Relaxed structures: Ce2AuP2O

Films of Ce2AuP2O with (110) faces were cut to different thicknesses. Each has the bulk's composition, and bare surfaces. The in-plane lattice was held at the bulk's, and all atoms relaxed.

Ce2AuP2O (C2/m), spin-polarized, relaxed in PBEsol:
{"group": "C2/m", "cell": {"a": 14.861, "b": 4.128, "c": 9.685, "beta": 130.21}, "sites": [["Au", "4i", 0.0845, 0.5, 0.8794], ["Ce", "4i", 0.1315, 0, 0.3117], ["Ce", "4i", 0.168, 0, 0.7298], ["O", "4i", 0.2272, 0.5, 0.3743], ["P", "4i", 0.0483, 0.5, 0.4492], ["P", "4i", 0.1533, 0, 0.0377]]}

The (110) surface of Ce2AuP2O (C2/m), 3.9 Å film, spin-polarized, relaxed in PBEsol:
12
Lattice="7.7126 -0.0022 0 -1.6888 7.5828 0 0 0 15.8592" pbc="T T F"
P 0.619 7.24 6.411
Ce 5.957 5.529 6.88
Ce 3.752 2.155 6.988
O 5.75 3.283 7.078
P 3.165 5.033 7.54
Au 0.703 0.956 7.655
Au 4.216 7.503 8.204
P 1.754 3.426 8.319
O -0.832 5.176 8.782
Ce 1.166 6.304 8.871
Ce 6.674 2.927 8.98
P 4.299 1.218 9.448
